Relaxed structures: Cs2FeF6

In Cs2FeF6, the spins of the Fe atoms were started parallel, alternating in sign from one plane of Fe to the next, or absent. Indices refer to the conventional cell of the ordered crystal (P-3m1). The atoms, the lattice and the sizes of the moments relaxed in each state.

Cs2FeF6 (P-3m1), spins ferromagnetic, relaxed in PBEsol (GPAW):
{"group": "P-3m1", "cell": {"a": 6.08, "c": 5.019}, "sites": [["Cs", "2d", "1/3", "2/3", 0.2926], ["F", "6i", 0.1462, 0.2924, 0.7921], ["Fe", "1a", 0, 0, 0]]}

Cs2FeF6 (P-3m1), spins alternating (0001) planes, relaxed in PBEsol (GPAW):
{"group": "P-3m1", "cell": {"a": 6.072, "c": 10.038}, "sites": [["Cs", "2d", "1/3", "2/3", 0.1394], ["Cs", "2d", "1/3", "2/3", 0.6527], ["F", "6i", 0.142, 0.284, 0.3984], ["F", "6i", 0.1477, 0.2955, 0.8951], ["Fe", "1a", 0, 0, 0], ["Fe", "1b", 0, 0, 0.5]]}

Cs2FeF6 (started in P-3m1), spins alternating (10-10) planes, relaxed in PBEsol (GPAW):
{"group": "P2/m", "cell": {"a": 4.998, "b": 6.036, "c": 10.594, "beta": 90.21}, "sites": [["Cs", "2m", 0.2918, 0, 0.6673], ["Cs", "2n", 0.2936, 0.5, 0.1716], ["F", "2m", 0.2004, 0, 0.1431], ["F", "2n", 0.2071, 0.5, 0.6568], ["F", "4o", 0.2072, 0.2135, 0.9317], ["F", "4o", 0.2105, 0.2815, 0.4308], ["Fe", "1a", 0, 0, 0], ["Fe", "1f", 0, 0.5, 0.5]]}

Cs2FeF6 (started in P-3m1), spins alternating (10-11) planes, relaxed in PBEsol (GPAW):
{"group": "C2/m", "cell": {"a": 10.745, "b": 6.006, "c": 5.0, "beta": 90.5}, "sites": [["Cs", "4i", 0.1732, 0.5, 0.2918], ["F", "4i", 0.1576, 0, 0.2023], ["F", "8j", 0.0641, 0.2152, 0.7883], ["Fe", "2a", 0, 0, 0]]}

Cs2FeF6 (P-3m1), no spin, relaxed in PBEsol (GPAW):
{"group": "P-3m1", "cell": {"a": 6.037, "c": 4.973}, "sites": [["Cs", "2d", "1/3", "2/3", 0.2921], ["F", "6i", 0.1434, 0.2868, 0.7935], ["Fe", "1a", 0, 0, 0]]}
